Computed properties of Pb7Se4Te3 (R3m)

The starting structure is that of PbSe (Fm-3m), with 3/7 of the Se replaced by Te in one ordered arrangement.

Method
The geometry is from r2SCAN (our DFT code, 500 eV cutoff) under symmetry constraints. Single-point runs followed with the hybrid HSE06 (our DFT code). Values from PBEsol (our DFT code) follow a separate relaxation.

Computing times, on virtual CPUs of a shared Intel Xeon server
Method | k-points | One run
r2SCAN (our DFT code) | 8×8×8 | 4.1 min on 6 CPUs
r2SCAN (VASP) | 8×8×8 | not given
PBEsol (our DFT code) | 8×8×8 | 3.5 min on 4 CPUs
SCAN+rVV10 (VASP) | 8×8×8 | not given
HISS (our DFT code) | 4×4×4 | 2.1 min on 8 CPUs
HSE06 (our DFT code) | 4×4×4 | 2 min on 8 CPUs
One run is the wall time to compute the 14-atom cell from scratch, at fixed geometry with those k-points, plus any analysis of its bands, orbitals and charges, which differs between methods.

Spin-orbit coupling is left out of the properties listed below, though the crystal holds Pb and Te.

Structure
data_Pb7Se4Te3
_symmetry_space_group_name_H-M 'R3m'
_symmetry_Int_Tables_number 160
_cell_length_a 4.477
_cell_length_b 4.477
_cell_length_c 76.684
_cell_angle_alpha 90
_cell_angle_beta 90
_cell_angle_gamma 120
loop_
_atom_site_label
_atom_site_fract_x
_atom_site_fract_y
_atom_site_fract_z
Se1 0 0 0.3544
Se2 0 0 0.5012
Se3 0 0 0.9306
Se4 0 0 0.6425
Te1 0 0 0.069
Te2 0 0 0.7866
Te3 0 0 0.2159
Pb1 0 0 0.9984
Pb2 0 0 0.7101
Pb3 0 0 0.4278
Pb4 0 0 0.1454
Pb5 0 0 0.857
Pb6 0 0 0.5748
Pb7 0 0 0.2865

Stability
At 0 K, the machine-learned potential MACE-MPA-0 finds no imaginary vibration in a supercell of 56 atoms.

Properties
Band gap (eV): r2SCAN gives 0.78, HSE06 gives 0.90, PBEsol gives 0.36
Formation energy (eV/atom): r2SCAN gives −0.601, PBEsol gives −0.463
Volume per atom (Å³): r2SCAN gives 31.69, PBEsol gives 30.46

In r2SCAN the gap is direct; the valence edge is mainly Te p, Pb s and Se p; the conduction edge is mainly Pb p.